Computed properties of Sc2Al3BN6 (Cm)

This crystal was modelled from Ga2Al3BN6 (Cm; itself made from AlN by substitution) by replacing Ga by Sc.

Method
Structure relaxed by PBE in a DFT program. Also run on that structure: the hybrid PBE0. Relaxed separately: the machine-learned potential PET-MAD-S 1.6.

Computing times, on virtual CPUs of a shared Intel Xeon (Granite Rapids) server
Method | k-points | One run
PBE | 9×9×4 | 3.2 min on 1 CPU
r2SCAN | 9×9×4 | 2.3 min on 1 CPU
PBE0 | 5×5×2 | 6.8 min on 1 CPU
PET-MAD-S 1.6 | n/a | under 1 s on 1 CPU
One run is the wall time to compute the 12-atom cell from scratch, at fixed geometry with those k-points, plus any analysis of its bands, orbitals and charges, which differs between methods.

A machine-learned potential finds that this structure, once disturbed, distorts and gains at least 62 meV per atom. The PBE0 k-mesh misses a band edge, which was reached by a step of 0.09 eV along the PBE bands. In PBE, the conduction edge lies off the points of symmetry and was only roughly located, which at times puts the electron mass 10% or more off. In PBE, the valence edge lies off the points of symmetry and was only roughly located, which at times puts the hole mass 10% or more off.

Properties
Property | Method and value
Band gap (eV) | PBE gives 2.55, PBE0 gives 4.64
Formation energy (eV/atom) | PBE gives −1.158, PET-MAD-S 1.6 gives −1.413
Volume per atom (Å³) | PBE gives 10.91, PET-MAD-S 1.6 gives 10.75
Harmonic-mean electron mass (m_e) | PBE gives 0.807
Harmonic-mean hole mass (m_e) | PBE gives 2.64

In PBE the gap is indirect; the valence edge is mainly N p; the conduction edge is mainly Sc d.

Stability
At 0 K, PET-MAD-S 1.6 finds it unstable, with imaginary vibration at the zone centre (down to 382i cm⁻¹).

Structure
The crystal is monoclinic (Cm). Its primitive cell in extended XYZ format, in Å:
12
Lattice="5.6061 -1.5868 0.1785 5.6061 1.5868 0.1785 -1.5807 0 7.3112" pbc="T T T"
B 6.11 0 0.904
N 7.403 0 4.816
N -0.869 0 4.535
N 0.321 0 1.599
N 3.443 0 2.408
N 3.339 0 7.012
N 7.617 0 0.395
Al 9.947 0 3.023
Al 3.028 0 0.613
Al 8.785 0 6.045
Sc 5.556 0 5.672
Sc 1.618 0 3.344

Sc has 4 N at 2.03 to 2.17 Å; Al has 4 N at 1.84 to 2.10 Å; B has 4 N at 1.59 to 1.82 Å.